Relaxed structures: Ba2ZnWO6

In Ba2ZnWO6, every O atom was replaced by S or Se. Each began in the structure of Ba2ZnWO6, and the atoms and the lattice relaxed within its symmetry.

Ba2ZnWS6 (Fm-3m), unstable to distortion according to a learned potential, relaxed in PBEsol (VASP):
{"group": "Fm-3m", "cell": {"a": 9.576}, "sites": [["Ba", "8c", 0.25, 0.25, 0.25], ["S", "24e", 0, 0, 0.2467], ["W", "4a", 0, 0, 0], ["Zn", "4b", 0, 0, 0.5]]}

Ba2ZnWSe6 (Fm-3m), unstable to distortion according to a learned potential, relaxed in r2SCAN (VASP):
{"group": "Fm-3m", "cell": {"a": 10.163}, "sites": [["Ba", "8c", 0.25, 0.25, 0.25], ["Se", "24e", 0, 0, 0.2469], ["W", "4a", 0, 0, 0], ["Zn", "4b", 0, 0, 0.5]]}

Ba2ZnWSe6 (Fm-3m), unstable to distortion according to a learned potential, relaxed in PBEsol (VASP):
{"group": "Fm-3m", "cell": {"a": 10.041}, "sites": [["Ba", "8c", 0.25, 0.25, 0.25], ["Se", "24e", 0, 0, 0.2484], ["W", "4a", 0, 0, 0], ["Zn", "4b", 0, 0, 0.5]]}
